Relaxed structures: LaMnAu2

Biaxial strain was applied to LaMnAu2 in the (001) plane. Positive strain is tensile. Indices refer to the conventional cell of the ordered crystal (P4/mmm). The atoms and the rest of the lattice relaxed, so that the only stress is the imposed one.

LaMnAu2 (P4/mmm), -1% biaxial strain in the (001) plane, spin-polarized, relaxed in PBEsol (Quantum ESPRESSO):
{"group": "P4/mmm", "cell": {"a": 3.299, "c": 7.297}, "sites": [["Au", "2h", 0.5, 0.5, 0.1987], ["La", "1b", 0, 0, 0.5], ["Mn", "1a", 0, 0, 0]]}

LaMnAu2 (P4/mmm), +1% biaxial strain in the (001) plane, spin-polarized, relaxed in PBEsol (Quantum ESPRESSO):
{"group": "P4/mmm", "cell": {"a": 3.365, "c": 7.152}, "sites": [["Au", "2h", 0.5, 0.5, 0.1992], ["La", "1b", 0, 0, 0.5], ["Mn", "1a", 0, 0, 0]]}

LaMnAu2 (P4/mmm), +2% biaxial strain in the (001) plane, spin-polarized, relaxed in PBEsol (Quantum ESPRESSO):
{"group": "P4/mmm", "cell": {"a": 3.399, "c": 7.073}, "sites": [["Au", "2h", 0.5, 0.5, 0.1998], ["La", "1b", 0, 0, 0.5], ["Mn", "1a", 0, 0, 0]]}

LaMnAu2 (P4/mmm), +2% biaxial strain in the (001) plane, other dimensions held, spin-polarized, relaxed in PBEsol (Quantum ESPRESSO):
{"group": "P4/mmm", "cell": {"a": 3.399, "c": 7.225}, "sites": [["Au", "2h", 0.5, 0.5, 0.1987], ["La", "1b", 0, 0, 0.5], ["Mn", "1a", 0, 0, 0]]}
